Computed properties of In6AlGaS8 (Amm2)

In6AlGaS8 was built from In3GaTe4 (Cmcm; itself made from InTe by substitution) by replacing 50% of the Ga by Al in an ordered pattern, then replacing Te by S.

r2SCAN: meta-GGA DFT (VASP), gave the structure
PBE: plane-wave DFT (VASP), relaxed for itself
MACE-MPA-0: machine-learned potential, relaxed for itself

Computing times, on virtual CPUs of a shared server
Method | k-points | One run
r2SCAN (VASP) | 5×5×3 | 7.9 min on 4 CPUs
PBE (VASP) | 5×5×3 | 3.6 min on 4 CPUs
rSCAN (VASP) | 5×5×3 | 8.4 min on 6 CPUs
MACE-MPA-0 | n/a | under 1 s on 1 CPU
One run is the wall time to compute the 16-atom cell from scratch, at fixed geometry with those k-points, plus any analysis of its bands, orbitals and charges, which differs between methods.

The formation energy's elemental references include the S8 molecule. In r2SCAN, the valence edge lies off the points of symmetry and was only roughly located, which at times puts the hole mass 10% or more off.

Property | r2SCAN | PBE | MACE-MPA-0
Band gap (eV) | 0.97 | 0.98 | n/a
Formation energy (eV/atom) | −0.708 | −0.567 | −0.565
Volume per atom (Å³) | 25.80 | 27.31 | 26.93
Harmonic-mean electron mass (m_e) | 0.415 | 0.529 | n/a
Harmonic-mean hole mass (m_e) | 0.57 | 0.65 | n/a

In r2SCAN the gap is indirect; the valence edge is mainly S p and In s; the conduction edge is mainly In p.

At 0 K, MACE-MPA-0 finds a vibration that is very soft or unstable.

The crystal is orthorhombic (Amm2). Its primitive cell in extended XYZ format, in Å:
16
Lattice="5.8501 -3.1433 0 5.8501 3.1433 0 0 0 11.2227" pbc="T T T"
Al 5.85 -3.131 2.806
Ga 5.85 -3.136 8.417
In 9.291 -0.023 0.003
In 2.409 -0.023 0.003
In 5.85 0.043 2.806
In 2.409 -0.023 5.608
In 9.291 -0.023 5.608
In 5.85 -0.032 8.417
S 5.85 -1.718 4.582
S 4.066 1.766 2.806
S 7.634 1.766 2.806
S 5.85 -1.718 1.029
S 5.85 1.711 10.211
S 4.047 -1.729 8.417
S 7.653 -1.729 8.417
S 5.85 1.711 6.623